Trigonal ZrTa3V2Si6 from first principles

This crystal was built from ZrTa3V2C6 (P3m1; itself made from TaC by substitution) by replacing C by Si.

How was it computed?
Structure relaxed by PBE in the program VASP. Also run on that structure: r2SCAN (VASP). Relaxed separately: the machine-learned potential PET-OMat-S.

Computing times, on virtual CPUs of a shared server
Method | k-points | One run
PBE (VASP) | 11×11×2 | 2.3 min on 4 CPUs
r2SCAN (VASP) | 11×11×2 | 6.3 min on 6 CPUs
PET-OMat-S | n/a | under 1 s on 1 CPU
One run is the wall time to compute the 12-atom cell from scratch, at fixed geometry with those k-points, plus any analysis of its bands, orbitals and charges, which differs between methods.

A machine-learned potential finds that this structure, once disturbed, distorts and gains at least 334 meV per atom. The density of states is a broadened average over interpolated bands, and can be 20% or more from the value at the Fermi level itself.

Where are the atoms?
The crystal is trigonal (P3m1). Its primitive cell in POSCAR format:
ZrTa3V2Si6
1.0
3.6858 0 0
-1.8429 3.192 0
0 0 16.8874
Si V Zr Ta
6 2 1 3
Direct
0.6667 0.3333 0.0705
0 0 0.2447
0.3333 0.6667 0.4184
0.6667 0.3333 0.6124
0 0 0.7559
0.3333 0.6667 0.897
0.3333 0.6667 0.6852
0.6667 0.3333 0.8279
0 0 0.5168
0 0 0.9812
0.3333 0.6667 0.1604
0.6667 0.3333 0.3297

What does the calculation predict?
Formation energy (eV/atom): PBE gives −0.148, PET-OMat-S gives −0.144
Volume per atom (Å³): PBE gives 16.56, PET-OMat-S gives 16.58
Bulk modulus (GPa): PET-OMat-S gives 136
Density of states within 0.4 eV of E_F (states/eV per atom): PBE gives 0.70, r2SCAN gives 0.63

It has no band gap in PBE, and the states at the Fermi level are mainly V d and Ta d.

What is known of its stability?
At 0 K, PET-OMat-S finds it unstable, with imaginary vibration in a supercell of 48 atoms (down to 137i cm⁻¹).